Relaxed structures from a DFT study of Hf on Mg's site in MgO (Fm-3m)

They can include metastable forms, forms that only their symmetry keeps from distorting, and reference structures, such as a clean host or a free molecule. Many lattices were held, and may come from another functional.

A supercell with the defect (1 Hf, 31 Mg and 32 O atoms, charge +2), relaxed in r2SCAN:
64
Lattice="0 8.3859 0 -8.3859 0 0 0 0 8.3859" pbc="T T T"
O -6.32 0 0
Mg -4.194 0 0
O -2.067 0 0
Hf -0.001 0 0
O -4.194 2.085 0
O 0 2.066 0
Mg -6.232 2.154 0
Mg -2.155 2.154 0
O -6.302 4.193 0
Mg -4.193 4.193 0
O -2.085 4.193 0
Mg 0 4.193 0
Mg -6.232 6.232 0
Mg -2.155 6.232 0
O -4.193 6.302 0
O 0 6.32 0
O -4.194 0 2.085
O -0.001 0 2.066
O -6.302 2.084 2.084
Mg -4.193 2.108 2.108
O -2.085 2.084 2.084
Mg -6.279 4.193 2.107
O -4.193 4.193 2.09
Mg -2.108 4.193 2.108
O 0 4.193 2.085
O -6.302 6.302 2.084
Mg -4.193 6.279 2.108
O -2.084 6.302 2.084
Mg -6.233 0 2.154
Mg -2.155 0 2.154
Mg 0 2.154 2.154
Mg 0 6.232 2.155
O -6.302 0 4.193
Mg -4.193 0 4.193
O -2.085 0 4.193
Mg 0 0 4.193
Mg -6.279 2.108 4.193
O -4.193 2.09 4.193
Mg -2.108 2.108 4.193
O 0 2.085 4.193
O -6.296 4.193 4.193
Mg -4.193 4.193 4.193
O -2.09 4.193 4.193
Mg 0 4.193 4.193
Mg -6.279 6.279 4.193
O -4.193 6.296 4.193
Mg -2.108 6.279 4.193
O 0 6.302 4.193
Mg -6.232 0 6.232
Mg -2.155 0.001 6.232
Mg 0 2.154 6.232
Mg 0 6.232 6.232
O -4.194 0 6.301
O -0.001 0 6.32
O -6.302 2.084 6.302
Mg -4.193 2.108 6.278
O -2.085 2.084 6.302
Mg -6.279 4.193 6.278
O -4.193 4.193 6.296
Mg -2.108 4.193 6.278
O 0 4.193 6.301
O -6.302 6.302 6.302
Mg -4.193 6.279 6.278
O -2.084 6.302 6.302

A supercell with the defect (1 Hf, 107 Mg and 108 O atoms, charge +2), relaxed in r2SCAN:
216
Lattice="0 12.5789 0 -12.5789 0 0 0 0 12.5789" pbc="T T T"
O -10.514 0 0
Mg -8.344 0 0
O -6.29 0 0
Mg -4.235 0 0
O -2.066 0 0
Hf 0 0 0
O -8.386 2.089 0
Mg -6.289 2.105 0
O -4.193 2.089 0
O 0 2.066 0
Mg -10.417 2.163 0
Mg -2.163 2.163 0
O -10.49 4.193 0
Mg -8.37 4.208 0
O -6.289 4.192 0
Mg -4.208 4.208 0
O -2.089 4.193 0
Mg 0 4.235 0
Mg -10.474 6.29 0
O -8.387 6.29 0
Mg -6.289 6.29 0
O -4.192 6.29 0
Mg -2.105 6.289 0
O 0 6.289 0
Mg 0 8.344 0
O -10.49 8.386 0
Mg -8.371 8.371 0
O -6.29 8.387 0
Mg -4.208 8.371 0
O -2.089 8.386 0
Mg -10.417 10.416 0
Mg -2.163 10.416 0
O -8.386 10.49 0
Mg -6.29 10.474 0
O -4.193 10.49 0
O 0 10.513 0
O -8.386 0 2.089
Mg -6.29 0 2.105
O -4.193 0 2.089
O 0 0 2.066
O -10.497 2.083 2.082
Mg -8.371 2.106 2.106
O -6.29 2.095 2.095
Mg -4.208 2.106 2.106
O -2.083 2.083 2.083
Mg -10.473 4.208 2.106
O -8.389 4.19 2.093
Mg -6.289 4.198 2.101
O -4.19 4.19 2.093
Mg -2.106 4.208 2.106
O 0 4.193 2.089
O -10.484 6.29 2.095
Mg -8.381 6.29 2.101
O -6.29 6.29 2.095
Mg -4.198 6.29 2.101
O -2.095 6.29 2.095
Mg 0 6.29 2.105
Mg -10.473 8.371 2.106
O -8.389 8.389 2.093
Mg -6.29 8.381 2.101
O -4.19 8.389 2.093
Mg -2.106 8.371 2.106
O 0 8.386 2.089
O -10.497 10.496 2.082
Mg -8.371 10.473 2.106
O -6.29 10.484 2.095
Mg -4.208 10.473 2.106
O -2.083 10.496 2.083
Mg -10.417 0 2.163
Mg -2.163 0 2.163
Mg 0 2.163 2.163
Mg 0 10.416 2.163
O -10.49 0 4.193
Mg -8.371 0 4.208
O -6.29 0 4.192
Mg -4.208 0 4.209
O -2.089 0 4.193
Mg 0 0 4.235
Mg -10.473 2.106 4.208
O -8.389 2.093 4.19
Mg -6.29 2.102 4.198
O -4.19 2.093 4.19
Mg -2.106 2.106 4.208
O 0 2.089 4.193
O -10.486 4.19 4.19
Mg -8.382 4.197 4.197
O -6.29 4.192 4.192
Mg -4.197 4.197 4.197
O -2.093 4.19 4.19
Mg 0 4.209 4.209
Mg -10.478 6.29 4.198
O -8.387 6.29 4.192
Mg -6.289 6.29 4.196
O -4.192 6.29 4.192
Mg -2.101 6.29 4.198
O 0 6.29 4.192
O -10.486 8.389 4.19
Mg -8.382 8.382 4.197
O -6.29 8.388 4.191
Mg -4.197 8.382 4.197
O -2.093 8.389 4.19
Mg 0 8.371 4.209
Mg -10.473 10.473 4.208
O -8.389 10.486 4.19
Mg -6.29 10.478 4.198
O -4.19 10.486 4.19
Mg -2.106 10.473 4.208
O 0 10.49 4.193
Mg -10.474 0 6.289
O -8.387 0 6.289
Mg -6.29 0 6.289
O -4.192 0 6.289
Mg -2.105 0 6.289
O 0 0 6.289
O -10.484 2.095 6.289
Mg -8.381 2.101 6.29
O -6.29 2.095 6.29
Mg -4.198 2.101 6.29
O -2.095 2.095 6.29
Mg 0 2.105 6.29
Mg -10.478 4.198 6.29
O -8.387 4.192 6.29
Mg -6.289 4.196 6.29
O -4.192 4.192 6.29
Mg -2.101 4.198 6.29
O 0 4.192 6.29
O -10.484 6.29 6.289
Mg -8.383 6.29 6.289
O -6.29 6.29 6.289
Mg -4.196 6.29 6.289
O -2.095 6.29 6.289
Mg 0 6.29 6.289
Mg -10.478 8.381 6.289
O -8.387 8.387 6.289
Mg -6.29 8.383 6.289
O -4.192 8.387 6.289
Mg -2.101 8.381 6.289
O 0 8.387 6.289
O -10.484 10.484 6.289
Mg -8.381 10.478 6.289
O -6.29 10.484 6.289
Mg -4.198 10.478 6.289
O -2.095 10.484 6.289
Mg 0 10.474 6.289
Mg 0 0 8.344
O -10.49 0 8.386
Mg -8.371 0 8.371
O -6.29 0 8.387
Mg -4.209 0 8.37
O -2.089 0 8.386
Mg -10.473 2.106 8.371
O -8.389 2.093 8.389
Mg -6.29 2.101 8.381
O -4.19 2.093 8.389
Mg -2.106 2.106 8.371
O 0 2.089 8.386
O -10.486 4.19 8.389
Mg -8.382 4.197 8.382
O -6.29 4.192 8.387
Mg -4.197 4.197 8.382
O -2.093 4.19 8.389
Mg 0 4.208 8.37
Mg -10.478 6.289 8.381
O -8.387 6.29 8.387
Mg -6.289 6.289 8.383
O -4.192 6.289 8.387
Mg -2.101 6.289 8.381
O 0 6.289 8.387
O -10.486 8.389 8.389
Mg -8.382 8.382 8.382
O -6.29 8.387 8.387
Mg -4.197 8.382 8.382
O -2.093 8.389 8.389
Mg 0 8.37 8.37
Mg -10.473 10.473 8.371
O -8.389 10.486 8.389
Mg -6.29 10.478 8.381
O -4.19 10.486 8.389
Mg -2.106 10.473 8.371
O 0 10.49 8.386
Mg -10.417 0 10.416
Mg -2.163 0 10.416
Mg 0 2.163 10.416
Mg 0 10.416 10.416
O -8.386 0 10.49
Mg -6.29 0 10.474
O -4.193 0 10.49
O 0 0 10.513
O -10.496 2.083 10.496
Mg -8.371 2.106 10.473
O -6.29 2.095 10.484
Mg -4.208 2.106 10.473
O -2.083 2.083 10.496
Mg -10.473 4.208 10.473
O -8.389 4.19 10.486
Mg -6.289 4.198 10.478
O -4.19 4.19 10.486
Mg -2.106 4.208 10.473
O 0 4.193 10.49
O -10.484 6.289 10.484
Mg -8.381 6.289 10.478
O -6.289 6.289 10.484
Mg -4.198 6.289 10.478
O -2.095 6.289 10.484
Mg 0 6.289 10.474
Mg -10.473 8.371 10.473
O -8.389 8.389 10.486
Mg -6.29 8.381 10.477
O -4.19 8.389 10.486
Mg -2.106 8.371 10.472
O 0 8.386 10.49
O -10.497 10.496 10.496
Mg -8.371 10.473 10.473
O -6.29 10.484 10.484
Mg -4.208 10.473 10.472
O -2.083 10.496 10.496

A supercell with the defect (1 Hf, 31 Mg and 32 O atoms, charge +2), relaxed in HSE06 with r2SCAN's correction to the forces for the k-mesh:
64
Lattice="0 8.3936 0 -8.3936 0 0 0 0 8.3936" pbc="T T T"
O -6.331 0 0
Mg -4.197 0 0
O -2.064 0 0
Hf -0.001 0 0
O -4.197 2.087 0
O 0 2.063 0
Mg -6.237 2.157 0
Mg -2.157 2.157 0
O -6.308 4.197 0
Mg -4.197 4.197 0
O -2.087 4.197 0
Mg 0 4.197 0
Mg -6.237 6.237 0
Mg -2.157 6.237 0
O -4.197 6.308 0
O 0 6.331 0
O -4.197 0 2.086
O 0 0 2.063
O -6.308 2.087 2.086
Mg -4.197 2.11 2.11
O -2.087 2.087 2.086
Mg -6.284 4.197 2.11
O -4.197 4.197 2.092
Mg -2.11 4.197 2.11
O 0 4.197 2.086
O -6.308 6.308 2.086
Mg -4.197 6.284 2.11
O -2.087 6.308 2.086
Mg -6.237 0 2.157
Mg -2.157 0 2.157
Mg 0 2.157 2.157
Mg 0 6.237 2.157
O -6.308 0 4.197
Mg -4.197 0 4.197
O -2.087 0 4.197
Mg 0 0 4.197
Mg -6.284 2.11 4.197
O -4.197 2.092 4.197
Mg -2.11 2.11 4.197
O 0 2.086 4.197
O -6.302 4.197 4.197
Mg -4.197 4.197 4.197
O -2.092 4.197 4.197
Mg 0 4.197 4.197
Mg -6.284 6.284 4.197
O -4.197 6.302 4.197
Mg -2.11 6.284 4.197
O 0 6.308 4.197
Mg -6.237 0 6.237
Mg -2.157 0 6.237
Mg 0 2.157 6.237
Mg 0 6.237 6.237
O -4.197 0 6.307
O 0 0 6.33
O -6.308 2.087 6.307
Mg -4.197 2.11 6.284
O -2.087 2.087 6.307
Mg -6.284 4.197 6.284
O -4.197 4.197 6.302
Mg -2.11 4.197 6.284
O 0 4.197 6.307
O -6.308 6.307 6.307
Mg -4.197 6.284 6.284
O -2.087 6.308 6.307

A supercell with the defect (1 Hf, 31 Mg and 32 O atoms, charge +2), relaxed in PBEsol with r2SCAN's correction to the forces for the k-mesh:
64
Lattice="0 8.4158 0 -8.4158 0 0 0 0 8.4158" pbc="T T T"
O -6.348 0 0
Mg -4.209 0 0
O -2.069 0 0
Hf -0.001 0 0
O -4.208 2.091 0
O -0.001 2.069 0
Mg -6.256 2.161 0
Mg -2.161 2.161 0
O -6.325 4.208 0
Mg -4.208 4.208 0
O -2.091 4.208 0
Mg 0 4.208 0
Mg -6.256 6.256 0
O -4.208 6.325 0
Mg -2.161 6.255 0
O 0 6.347 0
O -4.208 0 2.091
O 0 0 2.069
O -6.325 2.092 2.091
Mg -4.208 2.115 2.115
O -2.092 2.092 2.091
Mg -6.301 4.208 2.115
O -4.208 4.208 2.097
Mg -2.115 4.208 2.115
O 0 4.208 2.091
O -6.325 6.325 2.091
Mg -4.208 6.301 2.115
O -2.092 6.325 2.091
Mg -6.256 0 2.161
Mg -2.161 0 2.161
Mg 0 2.161 2.16
Mg 0 6.255 2.161
O -6.325 0 4.208
Mg -4.208 0 4.208
O -2.091 0 4.208
Mg 0 0 4.208
Mg -6.301 2.115 4.208
O -4.208 2.098 4.208
Mg -2.115 2.115 4.208
O 0 2.091 4.208
O -6.319 4.208 4.208
Mg -4.208 4.208 4.208
O -2.098 4.208 4.208
Mg 0 4.208 4.208
Mg -6.301 6.301 4.208
O -4.208 6.319 4.208
Mg -2.115 6.301 4.208
O 0 6.325 4.208
Mg -6.256 0 6.255
O -4.208 0 6.325
Mg -2.161 0 6.255
O -0.001 0 6.347
O -6.325 2.092 6.325
Mg -4.208 2.115 6.301
O -2.092 2.092 6.324
Mg 0 2.161 6.255
Mg -6.301 4.208 6.301
O -4.208 4.208 6.319
Mg -2.115 4.208 6.301
O 0 4.208 6.325
O -6.325 6.325 6.324
Mg -4.208 6.301 6.301
O -2.092 6.325 6.325
Mg 0 6.255 6.256
